Relaxed structures: MgZn3S3Se

Biaxial strain was applied to MgZn3S3Se in the (001) plane. Positive strain is tensile. Indices refer to the conventional cell of the ordered crystal (Amm2). The atoms and the rest of the lattice relaxed, so that the only stress is the imposed one.

MgZn3S3Se (Amm2), relaxed in r2SCAN (our DFT code):
{"group": "Amm2", "cell": {"a": 3.905, "b": 7.822, "c": 11.063}, "sites": [["Mg", "2b", 0.5, 0, 0.9995], ["S", "2a", 0, 0, 0.8692], ["S", "4e", 0.5, 0.2447, 0.6281], ["Se", "2a", 0, 0, 0.3742], ["Zn", "2b", 0.5, 0, 0.5071], ["Zn", "4d", 0, 0.2423, 0.7469]]}

MgZn3S3Se (Amm2), relaxed in PBEsol (our DFT code):
{"group": "Amm2", "cell": {"a": 3.884, "b": 7.784, "c": 11.012}, "sites": [["Mg", "2b", 0.5, 0, 0.9997], ["S", "2a", 0, 0, 0.8683], ["S", "4e", 0.5, 0.2439, 0.6286], ["Se", "2a", 0, 0, 0.3741], ["Zn", "2b", 0.5, 0, 0.5071], ["Zn", "4d", 0, 0.2424, 0.7468]]}

MgZn3S3Se (Amm2), relaxed in LDA (CP2K):
{"group": "Amm2", "cell": {"a": 3.858, "b": 7.731, "c": 10.932}, "sites": [["Mg", "2b", 0.5, 0, 0.9999], ["S", "2a", 0, 0, 0.8672], ["S", "4e", 0.5, 0.2424, 0.6293], ["Se", "2a", 0, 0, 0.3741], ["Zn", "2b", 0.5, 0, 0.5069], ["Zn", "4d", 0, 0.2428, 0.7467]]}

MgZn3S3Se (Amm2), -1% biaxial strain in the (001) plane, relaxed in r2SCAN (our DFT code):
{"group": "Amm2", "cell": {"a": 3.866, "b": 7.744, "c": 11.198}, "sites": [["Mg", "2b", 0.5, 0, 0.999], ["S", "2a", 0, 0, 0.8687], ["S", "4e", 0.5, 0.2453, 0.6281], ["Se", "2a", 0, 0, 0.3747], ["Zn", "2b", 0.5, 0, 0.5075], ["Zn", "4d", 0, 0.2428, 0.7469]]}

MgZn3S3Se (Amm2), -1% biaxial strain in the (001) plane, relaxed in PBEsol (our DFT code):
{"group": "Amm2", "cell": {"a": 3.845, "b": 7.706, "c": 11.15}, "sites": [["Mg", "2b", 0.5, 0, 0.9991], ["S", "2a", 0, 0, 0.8678], ["S", "4e", 0.5, 0.2446, 0.6286], ["Se", "2a", 0, 0, 0.3747], ["Zn", "2b", 0.5, 0, 0.5076], ["Zn", "4d", 0, 0.2429, 0.7468]]}

MgZn3S3Se (Amm2), -1% biaxial strain in the (001) plane, relaxed in LDA (CP2K):
{"group": "Amm2", "cell": {"a": 3.819, "b": 7.654, "c": 11.068}, "sites": [["Mg", "2b", 0.5, 0, 0.9999], ["S", "2a", 0, 0, 0.867], ["S", "4e", 0.5, 0.2427, 0.6293], ["Se", "2a", 0, 0, 0.3742], ["Zn", "2b", 0.5, 0, 0.5069], ["Zn", "4d", 0, 0.243, 0.7467]]}

MgZn3S3Se (Amm2), -2% biaxial strain in the (001) plane, relaxed in r2SCAN (our DFT code):
{"group": "Amm2", "cell": {"a": 3.827, "b": 7.666, "c": 11.331}, "sites": [["Mg", "2b", 0.5, 0, 0.9985], ["S", "2a", 0, 0, 0.8683], ["S", "4e", 0.5, 0.246, 0.6282], ["Se", "2a", 0, 0, 0.3752], ["Zn", "2b", 0.5, 0, 0.5078], ["Zn", "4d", 0, 0.2433, 0.7469]]}

MgZn3S3Se (Amm2), -2% biaxial strain in the (001) plane, relaxed in PBEsol (our DFT code):
{"group": "Amm2", "cell": {"a": 3.807, "b": 7.629, "c": 11.286}, "sites": [["Mg", "2b", 0.5, 0, 0.9985], ["S", "2a", 0, 0, 0.8673], ["S", "4e", 0.5, 0.2454, 0.6286], ["Se", "2a", 0, 0, 0.3752], ["Zn", "2b", 0.5, 0, 0.5081], ["Zn", "4d", 0, 0.2436, 0.7469]]}

MgZn3S3Se (Amm2), -2% biaxial strain in the (001) plane, relaxed in LDA (CP2K):
{"group": "Amm2", "cell": {"a": 3.781, "b": 7.576, "c": 11.204}, "sites": [["Mg", "2b", 0.5, 0, 0.9996], ["S", "2a", 0, 0, 0.8667], ["S", "4e", 0.5, 0.2432, 0.6293], ["Se", "2a", 0, 0, 0.3746], ["Zn", "2b", 0.5, 0, 0.5071], ["Zn", "4d", 0, 0.2433, 0.7467]]}

MgZn3S3Se (Amm2), -3% biaxial strain in the (001) plane, relaxed in r2SCAN (our DFT code):
{"group": "Amm2", "cell": {"a": 3.788, "b": 7.588, "c": 11.462}, "sites": [["Mg", "2b", 0.5, 0, 0.998], ["S", "2a", 0, 0, 0.8679], ["S", "4e", 0.5, 0.2466, 0.6282], ["Se", "2a", 0, 0, 0.3756], ["Zn", "2b", 0.5, 0, 0.5082], ["Zn", "4d", 0, 0.2438, 0.747]]}

MgZn3S3Se (Amm2), -3% biaxial strain in the (001) plane, relaxed in PBEsol (our DFT code):
{"group": "Amm2", "cell": {"a": 3.768, "b": 7.551, "c": 11.419}, "sites": [["Mg", "2b", 0.5, 0, 0.9979], ["S", "2a", 0, 0, 0.8668], ["S", "4e", 0.5, 0.2462, 0.6286], ["Se", "2a", 0, 0, 0.3758], ["Zn", "2b", 0.5, 0, 0.5086], ["Zn", "4d", 0, 0.2442, 0.7469]]}

MgZn3S3Se (Amm2), -3% biaxial strain in the (001) plane, relaxed in LDA (CP2K):
{"group": "Amm2", "cell": {"a": 3.742, "b": 7.499, "c": 11.336}, "sites": [["Mg", "2b", 0.5, 0, 0.9981], ["S", "2a", 0, 0, 0.8656], ["S", "4e", 0.5, 0.2447, 0.6293], ["Se", "2a", 0, 0, 0.3757], ["Zn", "2b", 0.5, 0, 0.5084], ["Zn", "4d", 0, 0.2447, 0.7468]]}

MgZn3S3Se (Amm2), -3% biaxial strain in the (001) plane, other dimensions held, relaxed in r2SCAN (our DFT code):
{"group": "Amm2", "cell": {"a": 3.788, "b": 7.588, "c": 11.063}, "sites": [["Mg", "2b", 0.5, 0, 0.9988], ["S", "2a", 0, 0, 0.8686], ["S", "4e", 0.5, 0.2462, 0.6281], ["Se", "2a", 0, 0, 0.3749], ["Zn", "2b", 0.5, 0, 0.5078], ["Zn", "4d", 0, 0.2435, 0.7468]]}

MgZn3S3Se (Amm2), -3% biaxial strain in the (001) plane, other dimensions held, relaxed in PBEsol (our DFT code):
{"group": "Amm2", "cell": {"a": 3.768, "b": 7.551, "c": 11.012}, "sites": [["Mg", "2b", 0.5, 0, 0.9988], ["S", "2a", 0, 0, 0.8677], ["S", "4e", 0.5, 0.2456, 0.6285], ["Se", "2a", 0, 0, 0.375], ["Zn", "2b", 0.5, 0, 0.508], ["Zn", "4d", 0, 0.2437, 0.7467]]}

MgZn3S3Se (Amm2), -3% biaxial strain in the (001) plane, other dimensions held, relaxed in LDA (CP2K):
{"group": "Amm2", "cell": {"a": 3.742, "b": 7.499, "c": 10.931}, "sites": [["Mg", "2b", 0.5, 0, 0.9988], ["S", "2a", 0, 0, 0.8665], ["S", "4e", 0.5, 0.2444, 0.6291], ["Se", "2a", 0, 0, 0.3752], ["Zn", "2b", 0.5, 0, 0.5079], ["Zn", "4d", 0, 0.2445, 0.7467]]}
